Relaxed structures from a DFT study of Bi on Ga's site in ZnInGaO4 (R3m)

They can include metastable forms and reference structures, such as a clean host or a free molecule. Learned potentials proposed many of the starting structures, and made any amorphous part.

A periodic cell (BiGa8In9O36Zn9, charge +2), relaxed in r2SCAN:
63
Lattice="-4.966 -8.6013 0 4.966 -8.6013 0 -1.6553 -4.7785 8.5883" pbc="T T T"
Zn -4.955 -8.612 0.003
O 1.658 -12.428 0.43
O -0.005 -15.292 0.565
O -1.664 -12.433 0.56
O -3.303 -9.565 0.557
O 0 -9.551 0.56
O 3.305 -9.556 0.564
O -1.648 -6.698 0.58
O 1.651 -6.693 0.554
O 0.01 -3.833 0.579
O 0.01 -17.21 2.513
Ga -0.061 -15.341 2.531
O 1.656 -14.468 2.491
O -1.664 -14.342 2.505
Ga -1.729 -12.452 2.529
Bi 1.652 -12.425 2.495
O -3.309 -11.463 2.524
O -0.115 -11.402 2.464
O 3.424 -11.405 2.484
Ga -3.305 -9.561 2.518
Ga -0.014 -9.481 2.528
Ga 3.322 -9.482 2.531
O -1.66 -8.607 2.524
O 1.656 -8.594 2.507
Ga -1.592 -6.74 2.543
Ga 1.654 -6.691 2.521
O 0.011 -5.742 2.514
Ga 0.075 -3.854 2.542
O -1.663 -18.185 4.469
O -3.311 -15.292 4.467
O 0.014 -15.273 4.469
O -4.993 -12.425 4.479
O -1.623 -12.418 4.469
O 1.651 -12.423 4.543
O -3.311 -9.558 4.46
O 0.009 -9.591 4.469
O -1.667 -6.669 4.479
In 0.003 -17.205 5.513
In -1.659 -14.331 5.53
In -3.307 -11.466 5.521
In -1.656 -8.606 5.521
In 1.65 -8.603 5.528
In 1.655 -14.385 5.637
In 3.35 -11.445 5.639
In 0.003 -5.737 5.553
In -0.045 -11.443 5.66
O -1.651 -16.25 6.571
O -3.309 -13.368 6.593
O 0.005 -13.382 6.614
O -4.939 -10.493 6.604
O -1.691 -10.492 6.624
O 1.658 -10.516 6.616
O -3.313 -7.681 6.606
O -0.008 -7.655 6.593
O -1.668 -4.773 6.624
Zn -1.773 -16.184 8.488
Zn -4.955 -10.636 8.519
Zn -3.202 -7.6 8.521
Zn -3.314 -13.382 8.552
Zn -0.003 -13.376 8.58
Zn -1.657 -10.517 8.583
Zn 1.645 -10.52 8.583
Zn -0.003 -7.649 8.551

A periodic cell (BiGa8In9O36Zn9), relaxed in r2SCAN:
63
Lattice="-4.966 -8.6013 0 4.966 -8.6013 0 -1.6553 -4.7785 8.5883" pbc="T T T"
Zn -4.948 -8.601 0.021
O 1.658 -12.418 0.175
O -0.009 -15.282 0.549
O -1.676 -12.436 0.547
O 0.004 -9.521 0.55
O 3.307 -9.536 0.548
O -1.619 -6.701 0.544
O 0.037 -3.842 0.54
O -3.284 -9.567 0.568
O 1.665 -6.687 0.556
O 0.021 -17.2 2.483
Ga -0.029 -15.337 2.544
O 1.671 -14.594 2.482
O -1.651 -14.339 2.518
Ga -1.717 -12.435 2.526
Bi 1.659 -12.403 2.463
O -3.302 -11.455 2.543
O -0.248 -11.318 2.477
O 3.577 -11.325 2.479
Ga -3.302 -9.553 2.534
Ga -0.019 -9.483 2.528
Ga 3.349 -9.487 2.545
O -1.659 -8.597 2.543
O 1.666 -8.594 2.517
Ga -1.598 -6.733 2.53
Ga 1.664 -6.688 2.52
O 0.02 -5.737 2.489
Ga 0.083 -3.84 2.528
O -1.642 -18.148 4.498
O -3.312 -15.284 4.461
O 0.005 -15.296 4.498
O -4.967 -12.454 4.482
O -1.634 -12.437 4.486
O 0.026 -9.558 4.488
O -3.321 -9.546 4.476
O -1.627 -6.664 4.483
O 1.666 -12.424 4.692
In -1.653 -14.332 5.535
In -3.3 -11.473 5.507
In -1.643 -8.596 5.508
In 1.661 -8.593 5.534
In 0.005 -17.197 5.613
In 1.668 -14.35 5.617
In -0.01 -11.457 5.63
In 3.337 -11.461 5.615
In 0.011 -5.733 5.563
O -1.687 -16.22 6.585
O -3.303 -13.372 6.597
O -0.022 -13.393 6.636
O -4.935 -10.543 6.585
O -1.669 -10.497 6.598
O 1.663 -10.475 6.634
O -3.263 -7.645 6.588
O 0.003 -7.645 6.596
O -1.62 -4.79 6.656
Zn -1.727 -16.196 8.532
Zn -3.307 -13.377 8.549
Zn -4.947 -10.588 8.536
Zn -3.224 -7.607 8.539
Zn 0.007 -7.641 8.548
Zn -3.306 -19.112 8.582
Zn 0.006 -13.374 8.585
Zn -1.643 -10.515 8.56

A periodic cell (BiGa8In9O36Zn9, charge +1, atomic moments summing to 0.9 μB), relaxed in r2SCAN:
63
Lattice="-4.966 -8.6013 0 4.966 -8.6013 0 -1.6553 -4.7785 8.5883" pbc="T T T"
Zn -4.948 -8.602 0.015
O 1.657 -12.416 0.31
O -0.005 -15.282 0.553
O -1.67 -12.432 0.553
O -3.287 -9.563 0.561
O 0.006 -9.528 0.554
O 3.308 -9.542 0.553
O -1.625 -6.698 0.56
O 1.663 -6.685 0.555
O 0.029 -3.833 0.559
O 0.021 -17.203 2.491
Ga -0.039 -15.336 2.535
O 1.67 -14.54 2.481
O -1.651 -14.338 2.512
Ga -1.716 -12.441 2.526
Bi 1.661 -12.417 2.488
O -3.301 -11.457 2.538
O -0.179 -11.356 2.468
O 3.51 -11.361 2.478
Ga -3.298 -9.556 2.523
Ga -0.01 -9.481 2.528
Ga 3.34 -9.483 2.536
O -1.654 -8.601 2.538
O 1.667 -8.59 2.512
Ga -1.59 -6.735 2.537
Ga 1.665 -6.686 2.521
O 0.02 -5.737 2.503
Ga 0.083 -3.844 2.535
O -1.648 -18.164 4.482
O -3.306 -15.286 4.466
O 0.016 -15.283 4.482
O -4.976 -12.436 4.483
O -1.623 -12.425 4.478
O 0.024 -9.573 4.478
O -3.312 -9.549 4.466
O -1.644 -6.664 4.483
O 1.664 -12.42 4.628
In -1.649 -14.329 5.53
In -3.298 -11.467 5.512
In -1.643 -8.6 5.512
In 1.66 -8.596 5.531
In 0.008 -17.198 5.552
In 1.667 -14.365 5.628
In 3.35 -11.451 5.63
In -0.024 -11.446 5.644
In 0.011 -5.732 5.558
O -1.661 -16.234 6.581
O -3.301 -13.368 6.593
O -0.003 -13.385 6.624
O -4.93 -10.51 6.6
O -1.677 -10.491 6.611
O 1.665 -10.494 6.624
O -3.287 -7.664 6.598
O 0.002 -7.647 6.593
O -1.64 -4.778 6.642
Zn -1.752 -16.183 8.514
Zn -3.305 -13.375 8.547
Zn -4.945 -10.611 8.533
Zn -3.206 -7.598 8.531
Zn 0.005 -7.641 8.547
Zn 0.006 -13.369 8.582
Zn -1.644 -10.511 8.572
Zn 1.656 -10.511 8.582

A periodic cell (BiGa24In25O100Zn25, charge +2), relaxed in r2SCAN:
175
Lattice="-8.2766 -4.7785 8.5883 0 9.557 8.5883 -8.2766 4.7785 -8.5883" pbc="T T T"
Ga -9.927 3.825 -6.064
Ga -6.625 3.825 -6.064
O -8.276 4.778 -6.069
Ga -8.276 6.684 -6.065
O -9.934 3.823 -4.113
O -6.621 3.823 -4.112
O -8.278 6.691 -4.113
In -9.941 1.909 -3.06
In -6.615 1.909 -3.06
In -11.594 4.773 -3.06
In -8.278 4.78 -3.07
In -4.961 4.774 -3.059
In -9.93 7.654 -3.06
In -6.624 7.654 -3.06
In -13.249 1.908 -3.035
In -3.305 1.908 -3.035
In -8.277 10.52 -3.036
O -11.586 2.869 -1.983
O -8.278 2.864 -2.004
O -4.969 2.869 -1.982
O -9.937 5.737 -2.003
O -6.62 5.737 -2.003
O -8.278 8.599 -1.983
Zn -8.276 2.719 -0.09
Zn -10.067 5.812 -0.09
Zn -6.494 5.808 -0.089
Zn -11.609 2.855 -0.027
Zn -4.944 2.854 -0.025
Zn -8.277 8.626 -0.027
O -8.275 4.777 0.42
O -13.249 1.907 0.56
O -9.947 1.904 0.567
O -6.607 1.903 0.568
O -3.303 1.907 0.561
O -11.604 4.769 0.566
O -4.951 4.77 0.568
O -9.933 7.665 0.566
O -6.622 7.664 0.567
O -8.277 10.521 0.56
Ga -11.603 -0.969 2.528
Ga -8.276 -0.969 2.529
Ga -4.949 -0.969 2.528
O -13.247 -0.004 2.517
O -9.943 -0.033 2.513
O -6.609 -0.034 2.514
O -3.305 -0.004 2.518
Ga -10.004 1.838 2.535
Ga -6.548 1.838 2.537
Ga -13.264 1.898 2.525
Ga -3.287 1.898 2.526
O -8.276 2.729 2.486
O -14.903 2.864 2.517
O -11.602 2.859 2.514
O -4.949 2.858 2.515
O -1.649 2.865 2.518
Ga -14.917 4.77 2.527
Ga -11.687 4.753 2.535
Bi -8.278 4.78 2.482
Ga -4.866 4.753 2.537
Ga -1.635 4.771 2.528
O -13.277 5.741 2.513
O -3.275 5.741 2.514
O -10.051 5.804 2.476
O -6.502 5.803 2.483
Ga -13.254 7.652 2.529
Ga -9.959 7.745 2.535
Ga -6.594 7.745 2.535
Ga -3.298 7.652 2.529
O -11.61 8.628 2.513
O -8.276 8.619 2.515
O -4.942 8.627 2.513
Ga -11.589 10.534 2.528
Ga -8.276 10.538 2.525
Ga -4.963 10.533 2.528
O -9.932 11.474 2.517
O -6.62 11.474 2.517
O -11.588 -0.962 4.476
O -8.278 -0.955 4.473
O -4.968 -0.962 4.477
O -13.242 1.913 4.475
O -9.918 1.922 4.479
O -6.637 1.922 4.48
O -3.314 1.913 4.476
O -14.904 4.782 4.476
O -11.571 4.788 4.478
O -8.277 4.779 4.542
O -4.984 4.787 4.479
O -1.651 4.783 4.477
O -13.243 7.646 4.473
O -9.932 7.627 4.478
O -6.624 7.627 4.479
O -3.312 7.646 4.473
O -11.594 10.516 4.476
O -8.278 10.511 4.475
O -4.961 10.516 4.476
In -8.278 -2.871 5.549
In -13.262 5.741 5.549
In -3.294 5.742 5.55
In -14.902 8.604 5.549
In -11.603 8.615 5.55
In -1.652 8.604 5.549
In -9.936 -0.019 5.55
In -6.619 -0.019 5.55
In -11.594 2.864 5.551
In -4.961 2.864 5.552
In -8.278 8.608 5.55
In -4.952 8.614 5.55
In -8.277 2.809 5.658
In -9.983 5.763 5.66
In -6.572 5.764 5.659
O -9.932 -1.918 6.611
O -6.623 -1.919 6.611
O -8.278 0.913 6.633
O -11.583 0.956 6.606
O -4.972 0.956 6.606
O -13.241 3.828 6.606
O -9.927 3.826 6.624
O -6.628 3.826 6.624
O -3.314 3.828 6.606
O -14.904 6.695 6.611
O -11.626 6.712 6.632
O -8.277 6.685 6.624
O -4.93 6.712 6.633
O -1.65 6.695 6.61
O -13.25 9.56 6.611
O -9.935 9.553 6.606
O -6.62 9.553 6.606
O -3.305 9.56 6.611
Zn -9.925 -1.921 8.576
Zn -6.628 -1.921 8.576
Zn -8.277 0.936 8.604
Zn -11.558 0.955 8.571
Zn -4.997 0.955 8.571
Zn -13.228 3.848 8.571
Zn -9.934 3.821 8.61
Zn -6.619 3.821 8.61
Zn -3.326 3.85 8.571
Zn -14.903 6.7 8.576
Zn -11.604 6.699 8.604
Zn -8.276 6.693 8.61
Zn -4.95 6.7 8.604
Zn -1.65 6.701 8.575
Zn -9.947 9.532 8.571
Zn -6.606 9.532 8.571
Zn -13.254 9.556 8.576
Zn -3.299 9.556 8.576
O -8.277 -2.872 9.147
O -9.932 -0.015 9.149
O -6.623 -0.015 9.148
O -11.597 2.862 9.146
O -8.276 2.857 9.138
O -4.956 2.862 9.145
O -13.255 5.742 9.149
O -9.94 5.739 9.137
O -6.613 5.739 9.137
O -3.299 5.743 9.149
O -14.902 8.604 9.147
O -11.6 8.608 9.149
O -8.277 8.612 9.146
O -4.953 8.608 9.149
O -1.651 8.604 9.147
O -8.276 0.958 11.09
Ga -8.276 2.867 11.116
O -9.927 3.825 11.082
O -6.624 3.825 11.083
Ga -9.932 5.734 11.116
Ga -6.62 5.734 11.116
O -11.585 6.689 11.089
O -8.276 6.685 11.082
O -4.967 6.688 11.09
O -8.277 2.87 13.06
O -9.931 5.734 13.06
O -6.624 5.734 13.06
O -8.277 4.779 15.195
Zn -8.276 4.778 17.161

A periodic cell (BiGa24In25O100Zn25), relaxed in r2SCAN:
175
Lattice="-8.2766 -4.7785 8.5883 0 9.557 8.5883 -8.2766 4.7785 -8.5883" pbc="T T T"
Ga -9.922 3.825 -6.058
Ga -6.624 3.825 -6.058
O -8.273 4.776 -6.09
Ga -8.273 6.679 -6.058
O -9.919 3.827 -4.11
O -6.627 3.827 -4.11
O -8.273 6.676 -4.11
In -9.934 1.908 -3.055
In -6.614 1.906 -3.056
In -11.588 4.774 -3.055
In -4.957 4.775 -3.055
In -9.928 7.647 -3.055
In -6.619 7.649 -3.054
In -13.239 1.91 -3.03
In -3.307 1.909 -3.03
In -8.274 4.777 -2.987
In -8.273 10.51 -3.03
O -8.274 2.827 -2.013
O -11.585 2.865 -1.989
O -4.962 2.865 -1.988
O -9.964 5.752 -2.01
O -6.585 5.752 -2.012
O -8.274 8.6 -1.988
Zn -8.273 2.774 -0.059
Zn -10.012 5.78 -0.057
Zn -6.534 5.781 -0.058
Zn -11.596 2.858 -0.025
Zn -4.95 2.858 -0.024
Zn -8.273 8.614 -0.025
O -8.274 4.778 0.193
O -9.96 1.894 0.546
O -6.587 1.893 0.546
O -11.619 4.756 0.546
O -4.93 4.757 0.545
O -9.928 7.683 0.546
O -6.619 7.682 0.545
O -13.25 1.904 0.558
O -3.295 1.902 0.56
O -8.273 10.524 0.559
Ga -11.6 -0.972 2.528
Ga -8.273 -0.959 2.535
Ga -4.946 -0.973 2.53
O -13.243 -0.005 2.513
O -9.949 -0.047 2.515
O -6.596 -0.049 2.518
O -3.302 -0.006 2.514
Ga -9.978 1.835 2.536
Ga -6.568 1.834 2.537
Ga -13.247 1.905 2.525
Ga -3.299 1.904 2.526
O -8.273 2.592 2.487
O -14.9 2.862 2.513
O -11.591 2.861 2.509
O -4.955 2.861 2.506
O -1.646 2.862 2.515
Ga -14.917 4.769 2.53
Ga -11.679 4.771 2.536
Bi -8.274 4.785 2.467
Ga -4.867 4.771 2.537
Ga -1.628 4.769 2.53
O -13.293 5.738 2.519
O -3.252 5.736 2.519
O -10.182 5.877 2.485
O -6.365 5.877 2.485
Ga -13.241 7.645 2.535
Ga -3.306 7.644 2.535
Ga -9.972 7.728 2.536
Ga -6.575 7.728 2.537
O -11.616 8.644 2.519
O -8.273 8.607 2.508
O -4.931 8.643 2.515
Ga -11.589 10.534 2.529
Ga -8.274 10.52 2.525
Ga -4.957 10.534 2.528
O -9.929 11.472 2.513
O -6.617 11.472 2.513
O -11.587 -0.964 4.478
O -8.273 -0.953 4.483
O -4.959 -0.964 4.48
O -13.234 1.914 4.468
O -9.939 1.91 4.497
O -6.608 1.909 4.498
O -3.316 1.914 4.469
O -14.902 4.776 4.48
O -11.591 4.768 4.5
O -4.957 4.767 4.5
O -1.644 4.776 4.48
O -13.236 7.642 4.484
O -3.312 7.641 4.483
O -9.925 7.654 4.499
O -6.625 7.653 4.498
O -11.589 10.518 4.48
O -8.275 10.504 4.468
O -4.958 10.518 4.479
O -8.274 4.777 4.697
In -8.274 -2.869 5.554
In -9.935 -0.005 5.554
In -6.611 -0.005 5.553
In -8.274 2.839 5.639
In -11.591 2.863 5.565
In -4.957 2.862 5.568
In -13.245 5.728 5.554
In -9.952 5.746 5.639
In -6.595 5.745 5.64
In -3.301 5.728 5.554
In -14.895 8.6 5.554
In -11.584 8.607 5.554
In -8.275 8.607 5.565
In -4.963 8.608 5.555
In -1.653 8.6 5.554
O -9.926 -1.916 6.612
O -6.62 -1.916 6.612
O -11.585 0.947 6.614
O -8.273 0.931 6.631
O -4.961 0.945 6.615
O -13.25 3.823 6.615
O -3.298 3.823 6.616
O -14.896 6.691 6.611
O -11.604 6.701 6.631
O -4.942 6.7 6.631
O -1.65 6.691 6.612
O -13.243 9.555 6.611
O -9.936 9.563 6.615
O -6.613 9.56 6.614
O -3.304 9.554 6.612
O -9.961 3.802 6.662
O -6.588 3.803 6.663
O -8.274 6.726 6.662
Zn -9.924 -1.92 8.579
Zn -6.622 -1.919 8.578
Zn -8.272 0.948 8.596
Zn -11.562 0.951 8.578
Zn -4.984 0.952 8.578
Zn -13.23 3.839 8.579
Zn -9.937 3.815 8.618
Zn -6.611 3.817 8.618
Zn -3.317 3.84 8.579
Zn -14.896 6.694 8.577
Zn -11.586 6.691 8.596
Zn -8.272 6.698 8.617
Zn -4.958 6.691 8.596
Zn -1.65 6.695 8.578
Zn -9.939 9.541 8.578
Zn -6.606 9.54 8.578
Zn -13.246 9.554 8.577
Zn -3.3 9.554 8.579
O -8.273 -2.873 9.146
O -9.917 -0.014 9.148
O -6.628 -0.014 9.148
O -13.243 5.748 9.147
O -3.303 5.748 9.148
O -14.897 8.601 9.146
O -11.598 8.598 9.147
O -4.948 8.597 9.148
O -1.649 8.601 9.146
O -11.596 2.857 9.159
O -8.273 2.86 9.157
O -4.951 2.858 9.159
O -9.931 5.734 9.156
O -6.613 5.735 9.157
O -8.272 8.613 9.159
O -8.272 0.959 11.102
Ga -8.274 2.866 11.123
O -9.928 3.821 11.102
O -6.619 3.821 11.103
Ga -9.927 5.732 11.123
Ga -6.619 5.732 11.123
O -11.578 6.686 11.1
O -8.273 6.687 11.102
O -4.967 6.685 11.102
O -8.274 2.865 13.07
O -9.929 5.732 13.069
O -6.618 5.733 13.07
O -8.274 4.776 15.2
Zn -8.274 4.777 17.167

A periodic cell (BiGa24In25O100Zn25, charge +1, atomic moments summing to 0.9 μB), relaxed in r2SCAN:
175
Lattice="-8.2766 -4.7785 8.5883 0 9.557 8.5883 -8.2766 4.7785 -8.5883" pbc="T T T"
Ga -9.925 3.824 -6.063
Ga -6.624 3.824 -6.063
O -8.274 4.777 -6.077
Ga -8.274 6.683 -6.063
O -9.926 3.824 -4.113
O -6.623 3.824 -4.113
O -8.274 6.684 -4.113
In -9.935 1.91 -3.054
In -6.616 1.909 -3.055
In -11.587 4.774 -3.054
In -4.961 4.776 -3.055
In -9.928 7.648 -3.054
In -6.621 7.65 -3.054
In -13.244 1.91 -3.033
In -3.306 1.909 -3.033
In -8.275 4.778 -3.04
In -8.275 10.515 -3.033
O -11.583 2.867 -1.985
O -8.277 2.851 -2.003
O -4.966 2.868 -1.985
O -9.943 5.741 -1.998
O -6.607 5.743 -2.002
O -8.274 8.598 -1.985
Zn -8.274 2.745 -0.07
Zn -10.035 5.794 -0.066
Zn -6.512 5.795 -0.069
Zn -11.602 2.856 -0.024
Zn -4.946 2.856 -0.025
Zn -8.274 8.62 -0.024
O -8.272 4.777 0.316
O -13.248 1.906 0.56
O -9.955 1.898 0.558
O -6.595 1.898 0.557
O -3.3 1.905 0.562
O -11.611 4.762 0.558
O -4.94 4.762 0.557
O -9.929 7.675 0.558
O -6.62 7.674 0.557
O -8.274 10.521 0.56
Ga -11.6 -0.971 2.529
Ga -8.274 -0.964 2.533
Ga -4.948 -0.971 2.529
O -13.243 -0.004 2.514
O -9.945 -0.04 2.514
O -6.603 -0.041 2.517
O -3.304 -0.005 2.516
Ga -9.988 1.836 2.54
Ga -6.559 1.836 2.539
Ga -13.255 1.902 2.525
Ga -3.293 1.901 2.527
O -8.274 2.651 2.486
O -14.9 2.864 2.513
O -11.595 2.86 2.512
O -4.953 2.86 2.511
O -1.648 2.864 2.516
Ga -14.916 4.771 2.529
Ga -11.681 4.764 2.539
Bi -8.275 4.779 2.492
Ga -4.868 4.763 2.539
Ga -1.632 4.771 2.529
O -13.284 5.74 2.517
O -3.265 5.739 2.517
O -10.121 5.843 2.481
O -6.429 5.842 2.484
Ga -13.248 7.649 2.533
Ga -3.302 7.648 2.533
Ga -9.966 7.735 2.539
Ga -6.583 7.734 2.54
O -11.612 8.634 2.517
O -8.274 8.611 2.512
O -4.937 8.634 2.514
Ga -11.59 10.533 2.529
Ga -8.275 10.529 2.525
Ga -4.959 10.533 2.529
O -9.93 11.472 2.513
O -6.618 11.472 2.514
O -11.589 -0.96 4.479
O -8.275 -0.952 4.481
O -4.96 -0.96 4.48
O -13.238 1.914 4.473
O -9.929 1.918 4.492
O -6.62 1.916 4.492
O -3.313 1.913 4.474
O -14.901 4.778 4.479
O -11.58 4.777 4.493
O -4.97 4.776 4.492
O -1.648 4.776 4.48
O -13.238 7.643 4.481
O -9.926 7.641 4.492
O -6.625 7.641 4.492
O -3.313 7.643 4.481
O -11.589 10.516 4.479
O -8.276 10.507 4.473
O -4.962 10.517 4.479
O -8.275 4.778 4.631
In -8.275 -2.871 5.552
In -9.936 -0.011 5.554
In -6.613 -0.012 5.554
In -8.275 2.821 5.647
In -11.592 2.864 5.561
In -4.959 2.863 5.563
In -13.252 5.735 5.554
In -3.296 5.734 5.554
In -9.969 5.756 5.65
In -6.581 5.756 5.649
In -14.9 8.602 5.552
In -11.592 8.61 5.554
In -8.276 8.607 5.561
In -4.958 8.611 5.554
In -1.65 8.602 5.552
O -9.929 -1.916 6.611
O -6.62 -1.917 6.611
O -8.274 0.922 6.633
O -11.585 0.952 6.612
O -4.963 0.951 6.613
O -13.245 3.824 6.612
O -9.94 3.817 6.643
O -6.611 3.817 6.643
O -3.305 3.823 6.613
O -14.9 6.692 6.611
O -11.614 6.706 6.635
O -8.275 6.701 6.643
O -4.936 6.705 6.634
O -1.65 6.692 6.611
O -13.245 9.558 6.61
O -9.934 9.559 6.612
O -6.617 9.558 6.612
O -3.304 9.557 6.611
Zn -9.924 -1.921 8.577
Zn -6.624 -1.92 8.577
Zn -8.274 0.941 8.601
Zn -11.56 0.952 8.577
Zn -4.989 0.953 8.578
Zn -13.229 3.844 8.577
Zn -9.935 3.817 8.612
Zn -6.614 3.819 8.612
Zn -3.32 3.844 8.578
Zn -14.899 6.697 8.577
Zn -11.594 6.695 8.602
Zn -8.273 6.696 8.612
Zn -4.953 6.696 8.601
Zn -1.649 6.698 8.577
Zn -9.942 9.536 8.578
Zn -6.605 9.537 8.577
Zn -13.249 9.555 8.577
Zn -3.299 9.556 8.577
O -8.274 -2.873 9.146
O -9.924 -0.015 9.15
O -6.625 -0.015 9.149
O -8.274 2.858 9.146
O -13.249 5.745 9.149
O -9.934 5.735 9.146
O -6.612 5.737 9.147
O -3.3 5.745 9.149
O -14.9 8.603 9.147
O -11.599 8.603 9.149
O -4.95 8.603 9.15
O -1.649 8.603 9.146
O -11.595 2.859 9.153
O -4.954 2.86 9.153
O -8.273 8.613 9.153
O -8.274 0.958 11.098
Ga -8.275 2.867 11.119
O -9.928 3.823 11.094
O -6.621 3.823 11.094
Ga -9.929 5.733 11.119
Ga -6.62 5.733 11.119
O -11.581 6.687 11.097
O -8.274 6.687 11.094
O -4.967 6.687 11.099
O -8.275 2.866 13.066
O -9.931 5.734 13.066
O -6.619 5.734 13.066
O -8.275 4.778 15.198
Zn -8.275 4.778 17.164

A periodic cell (BiGa8In9O36Zn9, charge +2), relaxed in HSE06:
63
Lattice="-4.966 -8.6013 0 4.966 -8.6013 0 -1.6553 -4.7785 8.5883" pbc="T T T"
O 1.655 -12.428 0.471
O -0.004 -15.29 0.57
O -1.661 -12.429 0.569
O -3.307 -9.562 0.567
O -0.001 -9.553 0.568
O 3.305 -9.558 0.57
O -1.65 -6.698 0.584
O 1.651 -6.691 0.559
O 0.008 -3.829 0.584
O 0.008 -17.209 2.517
Ga -0.058 -15.34 2.534
O 1.658 -14.44 2.498
O -1.661 -14.342 2.512
Ga -1.724 -12.454 2.532
Bi 1.656 -12.428 2.501
O -3.306 -11.466 2.533
O -0.087 -11.42 2.482
O 3.4 -11.421 2.494
Ga -3.306 -9.562 2.525
Ga -0.011 -9.485 2.532
Ga 3.322 -9.485 2.534
O -1.657 -8.609 2.532
O 1.657 -8.595 2.514
Ga -1.593 -6.741 2.543
Ga 1.655 -6.692 2.525
O 0.011 -5.742 2.519
Ga 0.074 -3.855 2.543
O -1.662 -18.183 4.471
O -3.311 -15.293 4.471
O 0.016 -15.277 4.47
O -4.991 -12.424 4.478
O -1.625 -12.419 4.471
O 1.651 -12.424 4.514
O -3.311 -9.559 4.467
O 0.009 -9.589 4.472
O -1.669 -6.673 4.479
In 0.002 -17.205 5.51
In -1.658 -14.331 5.522
In -3.306 -11.47 5.517
In -1.653 -8.607 5.518
In 1.649 -8.603 5.522
In 0.002 -5.737 5.545
In 1.654 -14.384 5.626
In 3.349 -11.446 5.627
In -0.048 -11.442 5.65
O -1.652 -16.25 6.565
O -3.311 -13.37 6.586
O 0.008 -13.379 6.598
O -4.941 -10.496 6.596
O -1.69 -10.494 6.614
O 1.657 -10.521 6.599
O -3.314 -7.677 6.596
O -0.009 -7.652 6.586
O -1.672 -4.77 6.605
Zn -1.775 -16.181 8.487
Zn -4.955 -10.638 8.516
Zn -3.2 -7.597 8.517
Zn -3.316 -13.381 8.554
Zn -0.005 -13.373 8.577
Zn -1.658 -10.514 8.582
Zn 1.644 -10.516 8.578
Zn -0.004 -7.645 8.554
Zn -1.649 -4.785 8.584

A periodic cell (BiGa8In9O36Zn9, charge +1, net moment 1 μB), relaxed in HSE06:
63
Lattice="-4.966 -8.6013 0 4.966 -8.6013 0 -1.6553 -4.7785 8.5883" pbc="T T T"
Zn -4.951 -8.601 0.007
O 1.661 -12.42 0.344
O -0.004 -15.284 0.556
O -1.663 -12.429 0.557
O -3.291 -9.561 0.571
O 0.006 -9.536 0.557
O 3.31 -9.545 0.556
O -1.629 -6.696 0.563
O 1.662 -6.686 0.561
O 0.026 -3.831 0.562
O 0.017 -17.202 2.502
Ga -0.036 -15.334 2.537
O 1.669 -14.518 2.49
O -1.649 -14.335 2.516
Ga -1.711 -12.437 2.53
Bi 1.663 -12.419 2.49
O -3.3 -11.46 2.541
O -0.154 -11.371 2.48
O 3.487 -11.374 2.488
Ga -3.298 -9.555 2.529
Ga -0.009 -9.488 2.53
Ga 3.339 -9.489 2.537
O -1.65 -8.601 2.541
O 1.666 -8.593 2.516
Ga -1.594 -6.735 2.538
Ga 1.665 -6.687 2.525
O 0.018 -5.735 2.51
Ga 0.079 -3.84 2.538
O -1.649 -18.163 4.484
O -3.305 -15.286 4.468
O 0.015 -15.281 4.484
O -4.974 -12.432 4.486
O -1.625 -12.424 4.482
O -3.308 -9.55 4.471
O 0.022 -9.57 4.482
O -1.644 -6.667 4.486
O 1.664 -12.419 4.602
In 0.007 -17.197 5.543
In -1.65 -14.328 5.527
In -3.297 -11.469 5.514
In -1.64 -8.599 5.514
In 1.659 -8.596 5.527
In 1.666 -14.363 5.62
In 3.347 -11.45 5.622
In -0.024 -11.445 5.638
In 0.011 -5.732 5.55
O -1.659 -16.235 6.57
O -3.302 -13.37 6.589
O 0 -13.381 6.612
O -4.934 -10.509 6.587
O -1.674 -10.492 6.603
O 1.665 -10.497 6.612
O -3.289 -7.661 6.587
O 0.004 -7.643 6.589
O -1.642 -4.777 6.625
Zn -1.746 -16.187 8.507
Zn -4.948 -10.612 8.525
Zn -3.207 -7.598 8.525
Zn -3.305 -13.376 8.552
Zn 0.003 -13.369 8.579
Zn -1.646 -10.511 8.573
Zn 1.655 -10.509 8.579
Zn 0.006 -7.641 8.552

A periodic cell (BiGa8In9O36Zn9), relaxed in HSE06:
63
Lattice="-4.966 -8.6013 0 4.966 -8.6013 0 -1.6553 -4.7785 8.5883" pbc="T T T"
Zn -4.951 -8.601 0.016
O 1.66 -12.418 0.211
O -0.009 -15.283 0.549
O -1.671 -12.434 0.549
O 3.307 -9.539 0.547
O -1.625 -6.697 0.545
O 0.03 -3.838 0.543
O -3.287 -9.565 0.576
O 0.005 -9.528 0.55
O 1.663 -6.687 0.562
O 0.018 -17.2 2.492
Ga -0.023 -15.336 2.543
O 1.671 -14.579 2.49
O -1.646 -14.335 2.518
Ga -1.713 -12.429 2.527
Bi 1.66 -12.407 2.469
O -3.303 -11.46 2.545
O -0.227 -11.33 2.484
O 3.556 -11.337 2.489
Ga -3.301 -9.555 2.536
Ga -0.019 -9.492 2.528
Ga 3.349 -9.495 2.543
O -1.653 -8.597 2.544
O 1.667 -8.597 2.518
Ga -1.603 -6.733 2.532
Ga 1.666 -6.688 2.524
O 0.017 -5.736 2.498
Ga 0.077 -3.835 2.532
O -1.645 -18.149 4.498
O -3.31 -15.284 4.463
O 0.006 -15.291 4.498
O -4.965 -12.449 4.488
O -1.634 -12.434 4.49
O 0.025 -9.559 4.489
O -3.313 -9.548 4.477
O -1.628 -6.666 4.487
O 1.666 -12.422 4.681
In -1.652 -14.33 5.532
In -3.299 -11.475 5.509
In -1.637 -8.596 5.51
In 1.66 -8.594 5.532
In 0.005 -17.196 5.594
In 1.669 -14.348 5.615
In -0.01 -11.455 5.632
In 3.336 -11.461 5.614
In 0.012 -5.733 5.558
O -1.681 -16.223 6.57
O -3.303 -13.374 6.594
O -0.021 -13.392 6.626
O -4.936 -10.535 6.574
O -1.667 -10.497 6.594
O 1.663 -10.476 6.625
O -3.268 -7.646 6.574
O 0.006 -7.642 6.593
O -1.619 -4.79 6.644
Zn -1.723 -16.201 8.521
Zn -4.952 -10.583 8.53
Zn -3.232 -7.609 8.531
Zn -3.308 -19.109 8.581
Zn -3.306 -13.376 8.553
Zn 0.003 -13.374 8.581
Zn -1.644 -10.513 8.565
Zn 0.006 -7.641 8.552
